Relaxed structures: Al6C3N2

One point defect at a time was put into Al6C3N2: C vacancy (4-fold site); N vacancy. The perfect cell has 33 atoms. Its lattice was held, and the atoms relaxed.

A neutral C vacancy (4-fold site) in Al6C3N2 (R-3m), 33-atom cell, spin-polarized, relaxed in PBE (VASP):
32
Lattice="0 -5.6731 0 -4.9131 2.8366 0 1.6377 -0.9455 -13.5069" pbc="T T T"
C 0.002 -3.781 -13.46
C -1.638 -0.945 -13.503
C -3.275 1.889 -13.46
Al -1.638 -2.834 -12.519
Al -3.271 -0.002 -12.499
Al -0.003 -0.001 -12.519
N -1.637 -2.831 -10.671
N -0.004 -0.004 -10.671
N -3.27 -0.003 -10.643
Al -3.275 -3.758 -10.022
Al -0.021 -3.794 -10.022
Al -1.618 -0.957 -10.013
C -3.277 -3.765 -8.059
C -0.016 -3.789 -8.059
C -1.628 -0.951 -8.051
Al -3.279 0.002 -7.913
Al -1.64 -2.836 -7.685
Al -0.001 0.001 -7.685
Al 0.121 -3.711 -5.887
Al -1.76 -0.875 -5.884
Al -3.277 1.751 -5.887
C 0 -5.672 -5.472
C -1.639 -2.837 -5.472
Al 0.002 -5.673 -3.485
Al -1.637 -2.838 -3.485
Al -3.272 -0.002 -3.385
N -3.274 -3.751 -2.798
N -0.026 -3.799 -2.798
N -1.608 -0.963 -2.798
Al -3.279 -3.762 -0.951
Al -0.019 -3.789 -0.951
Al -1.612 -0.96 -0.951

A neutral N vacancy in Al6C3N2 (R-3m), 33-atom cell, spin-polarized, relaxed in PBE (VASP):
32
Lattice="0 -5.6731 0 -4.9131 2.8366 0 1.6377 -0.9455 -13.5069" pbc="T T T"
C 0.008 -3.773 -13.495
C -1.642 -0.957 -13.495
C 1.622 -0.936 -13.489
Al -1.64 -2.885 -12.529
Al -3.234 0.026 -12.529
Al -0.048 0.028 -12.528
N -1.636 -2.84 -10.67
N -3.272 0.001 -10.67
N -0.01 0.006 -10.669
Al 0.001 -3.78 -9.996
Al -1.639 -0.947 -9.996
Al -3.279 1.893 -10.003
C 0.001 -3.782 -8.025
C -1.638 -0.947 -8.025
C -3.276 1.892 -8.042
Al -1.647 -2.843 -7.711
Al -3.275 0.011 -7.711
Al 0.009 -0.005 -7.712
Al 0.001 -3.783 -5.855
Al -1.636 -0.946 -5.855
Al -3.276 1.891 -5.789
C -1.635 -2.836 -5.43
C -3.275 -0.002 -5.43
C -0.002 0.001 -5.427
Al -1.481 -2.752 -3.52
Al -3.27 -0.178 -3.52
Al -0.14 0.081 -3.513
N 0.007 -3.781 -2.79
N -1.636 -0.952 -2.79
Al -3.275 1.891 -1.213
Al -0.004 -3.782 -0.935
Al -1.639 -0.942 -0.935
